Relaxed structures: NbAs2

The amount of Si in NbAs2 was varied, by putting it in place of one As atom (6-fold site) in cells of 36, 18 and 12 atoms. In each cell the atoms and the lattice relaxed.

Si substituting for As (6-fold site) in NbAs2 (C2/m), 4.17% Si, relaxed in PBEsol (VASP):
36
Lattice="0.8463 5.0166 6.7949 0.8463 -5.0166 6.7949 9.3246 0 0.0309" pbc="T T T"
As 3.359 0 0.739
Nb 0.718 0 1.34
As 1.558 -1.653 3.211
Si 6.138 0 3.25
As 1.558 1.653 3.211
As 4.01 -1.635 3.595
As 8.536 0 3.625
As 4.01 1.635 3.595
Nb 4.792 -3.337 5.474
Nb 9.448 -1.666 5.491
Nb 4.77 0 5.514
Nb 9.448 1.666 5.491
Nb 4.792 3.337 5.474
As 2.15 -3.343 6.068
As 6.808 -1.657 6.062
As 2.141 0 6.063
As 6.808 1.657 6.062
As 2.15 3.343 6.068
As 8.865 -3.348 7.556
As 4.211 -1.681 7.553
As 8.871 0 7.555
As 4.211 1.681 7.553
As 8.865 3.348 7.556
Nb 6.224 -3.349 8.123
Nb 1.571 -1.676 8.131
Nb 6.237 0 8.145
Nb 1.571 1.676 8.131
Nb 6.224 3.349 8.123
As 7.064 -1.706 10.018
As 2.404 0 10.001
As 7.064 1.706 10.018
As 9.483 -1.677 10.415
As 4.82 0 10.393
As 9.483 1.677 10.415
Nb 10.3 0 12.29
As 7.654 0 12.868

Si substituting for As (6-fold site) in NbAs2 (C2/m), 8.33% Si, relaxed in PBEsol (VASP):
18
Lattice="-4.6692 -4.9785 -0.0268 -4.6692 4.9785 -0.0268 3.8051 0 -6.789" pbc="T T T"
As -2.17 -3.315 -6.072
As -2.169 0 -6.093
As -2.17 3.315 -6.072
Nb -0.142 -1.659 -5.497
Nb -4.806 0 -5.496
Nb -0.142 1.659 -5.497
As -3.958 -1.675 -3.618
Si 0.635 0 -3.569
As -3.958 1.675 -3.618
As -1.497 -1.629 -3.228
As -6.304 0 -3.248
As -1.497 1.629 -3.228
Nb -5.391 -1.66 -1.37
Nb -5.391 1.66 -1.37
Nb -0.738 0 -1.3
As -3.364 -3.332 -0.772
As -3.373 0 -0.766
As -3.364 3.332 -0.772

Si substituting for As (6-fold site) in NbAs2 (C2/m), 12.5% Si, relaxed in PBEsol (VASP):
12
Lattice="-4.6608 1.6534 -0.0282 -0.0022 6.6073 0.0018 -0.8645 -1.6534 -6.8389" pbc="T T T"
As -2.171 0.011 -6.09
As -2.184 3.289 -6.105
Nb -4.81 3.303 -5.533
Nb -4.803 6.608 -5.549
Si -4.026 1.67 -3.608
As -3.944 4.943 -3.641
As -1.595 1.625 -3.222
As -1.479 4.984 -3.24
Nb -0.737 0.001 -1.308
Nb -0.71 3.3 -1.341
As -3.347 3.299 -0.775
As -3.359 6.612 -0.78
